Relaxed structures: Ru3Ni

Films of Ru3Ni with (110) faces were cut to different thicknesses. Each has the bulk's composition, and bare surfaces. Indices refer to the conventional cell of the ordered crystal (Cmc21). On the hexagonal axes of the simpler crystal in which Ni and Ru aren't told apart, (110) is of the type {11-22}. The in-plane lattice was held at the bulk's, and all atoms relaxed.

The (110) surface of Ru3Ni (Cmc21), 4.5 Å film, relaxed in PBE:
8
Lattice="5.0111 0 0 0 4.6509 0 0 0 16.3812" pbc="T T F"
Ru 0.365 3.113 6.74
Ru 2.894 3.904 6.687
Ni 0.949 0.809 7.539
Ru 3.464 1.475 7.479
Ni 1.884 3.134 8.842
Ru 4.38 3.801 8.902
Ru 2.468 0.788 9.641
Ru 4.95 1.579 9.694

The (110) surface of Ru3Ni (Cmc21), 9.0 Å film, relaxed in PBE:
16
Lattice="5.0111 0 0 0 4.6509 0 0 0 20.8943" pbc="T T F"
Ru 2.835 3.885 6.632
Ru 0.329 3.104 6.701
Ru 3.514 1.5 7.544
Ni 1.029 0.791 7.583
Ni 1.807 3.083 8.78
Ru 4.324 3.917 8.792
Ru 2.466 0.765 9.855
Ru 4.948 1.56 9.868
Ru 3.2 3.091 11.039
Ru 0.717 3.886 11.027
Ni 3.858 0.757 12.114
Ru 1.342 1.591 12.102
Ni 4.637 3.116 13.311
Ru 2.152 3.825 13.351
Ru 0.326 0.778 14.193
Ru 2.831 1.56 14.262

The (110) surface of Ru3Ni (Cmc21), 13.5 Å film, relaxed in PBE:
24
Lattice="5.0111 0 0 0 4.6509 0 0 0 25.4073" pbc="T T F"
Ru 2.84 3.887 6.628
Ru 0.338 3.101 6.696
Ni 1.031 0.789 7.585
Ru 3.515 1.503 7.55
Ni 1.808 3.086 8.776
Ru 4.317 3.907 8.785
Ru 2.482 0.768 9.874
Ru 4.97 1.552 9.869
Ru 3.194 3.084 11.028
Ru 0.69 3.895 11.006
Ni 3.894 0.776 12.142
Ru 1.38 1.558 12.134
Ni 4.605 3.101 13.265
Ru 2.107 3.883 13.273
Ru 0.294 0.759 14.379
Ru 2.798 1.569 14.401
Ru 1.006 3.093 15.533
Ru 3.529 3.877 15.538
Ni 1.68 0.76 16.631
Ru 4.182 1.582 16.622
Ni 2.457 3.115 17.822
Ru 4.984 3.829 17.857
Ru 3.15 0.776 18.712
Ru 0.648 1.562 18.779
